Relaxed structures: InGaPSb

Films of InGaPSb with (11-20) faces were cut to different thicknesses. Each has the bulk's composition, and bare surfaces. Indices refer to the conventional cell of the ordered crystal (P3m1). The in-plane lattice was held at the bulk's, and all atoms relaxed.

The (11-20) surface of InGaPSb (P3m1), 4.2 Å film, relaxed in PBE (CP2K):
8
Lattice="7.193 0 0 0 7.4237 0 0 0 15.0992" pbc="T T F"
Sb 4.745 6.016 5.93
P 0.954 3.873 6.669
Ga 7.091 5.909 7.207
In 3.396 3.999 7.382
In 3.396 0.287 7.717
Ga 7.091 2.197 7.893
P 0.954 0.161 8.43
Sb 4.745 2.304 9.17

The (11-20) surface of InGaPSb (P3m1), 6.3 Å film, relaxed in PBE (CP2K):
12
Lattice="7.193 0 0 0 7.4237 0 0 0 17.1984" pbc="T T F"
Sb 4.682 6.429 5.998
P 0.827 3.659 6.498
In 3.348 4.062 6.737
Ga 7.092 5.785 7.018
Sb 4.707 2.388 8.599
Ga 0.296 2.566 8.599
In 3.563 7.173 8.599
P 0.899 7.392 8.599
Ga 7.092 5.785 10.181
In 3.348 4.062 10.462
P 0.827 3.659 10.701
Sb 4.682 6.429 11.2
